Computed properties of W6Mo3Cr3C7N5 (P1)

W6Mo3Cr3C7N5 was derived from W2MoCrN4 (P-6m2; itself made from MoN by substitution) by rearranging the Cr and Mo atoms into a pattern of space group P-62m, then replacing 58.3% of the N by C in an ordered pattern.

Method
Structure relaxed by PBEsol in a DFT program. Also run on that structure: the hybrid HSE06.

Computing times, on virtual CPUs of a shared AMD EPYC server
Method | k-points | One run
PBEsol | 8×8×3 | 97 s on 4 CPUs
r2SCAN | 8×8×3 | 2.5 min on 2 CPUs
HSE06 | 8×8×3 | 3.1 min on 12 CPUs
PBEsol+DMFT (w2dynamics) | 8×8×4 | not given
One run is the wall time to compute the 24-atom cell from scratch, at fixed geometry with those k-points, plus any analysis of its bands, orbitals and charges, which differs between methods. DMFT's k-points and times are for primitive cells, which can have fewer atoms, and one run covers its bands and all the iterations of its loop.

The properties listed below are for a state with no moment on Cr. The formation energy's elemental references include diamond-cubic C. HSE06 tends to make a metal's bands too wide and its moments too large, so a GGA is often nearer to measurement. The density of states is a broadened average over interpolated bands, and can be 20% or more from the value at the Fermi level itself.

Structure
The crystal is triclinic (P1). Its primitive cell in fractional coordinates:
a, b, c = 4.897, 4.897, 11.111 Å; α, β, γ = 89.93°, 89.92°, 119.99°
C 0.3413 0.0079 0.122
C 0.6649 0.6603 0.121
C 0.3273 0.3336 0.3832
C 0.6656 0.9916 0.3833
C 0.0065 0.673 0.6175
C 0.6682 0.6608 0.8788
C 0.9931 0.3348 0.8777
N 0.9939 0.3309 0.1211
N 0.0063 0.6748 0.3838
N 0.3269 0.3355 0.617
N 0.669 0.9939 0.617
N 0.3371 0.0034 0.8782
Cr 0.9999 0.0002 0.4997
Cr 0.3337 0.6666 0.4997
Cr 0.6666 0.3333 0.9998
Mo 0.6667 0.3335 0.5001
Mo 0.0009 0.0012 0.9997
Mo 0.332 0.6666 0.9998
W 0 0.9986 0.2531
W 0.3357 0.6678 0.2531
W 0.6643 0.3313 0.2506
W 0.9981 0.9991 0.747
W 0.3326 0.6648 0.747
W 0.6695 0.3366 0.75

Properties
Property | PBEsol | HSE06
Formation energy (eV/atom) | −0.285 | n/a
Volume per atom (Å³) | 9.62 | n/a
Density of states within 0.4 eV of E_F (states/eV per atom) | 0.33 | 0.26

It has no band gap in PBEsol, and the states at the Fermi level are mainly W d and Cr d. It has none in HSE06 either. Dynamical mean-field theory (PBEsol+DMFT in w2dynamics; U = 5.7 eV and J = 0.7 eV on Cr d; U = 3.7 eV and J = 0.53 eV on Mo d; a static U of 6 eV on N p) describes the paramagnet at 600 K. Such results depend on U and J, and some true Mott insulators stay metals. The paramagnet is a Fermi liquid. It has a mass enhancement of 1.1 and no large unscreened d moment.

Stability
At 0 K, the machine-learned potential PET-OMat-S finds no imaginary vibration at the zone centre. Its PBEsol energy of mixing from W2MoCrN4 and W2MoCrC4 in the P-62m structure is −49 meV/atom.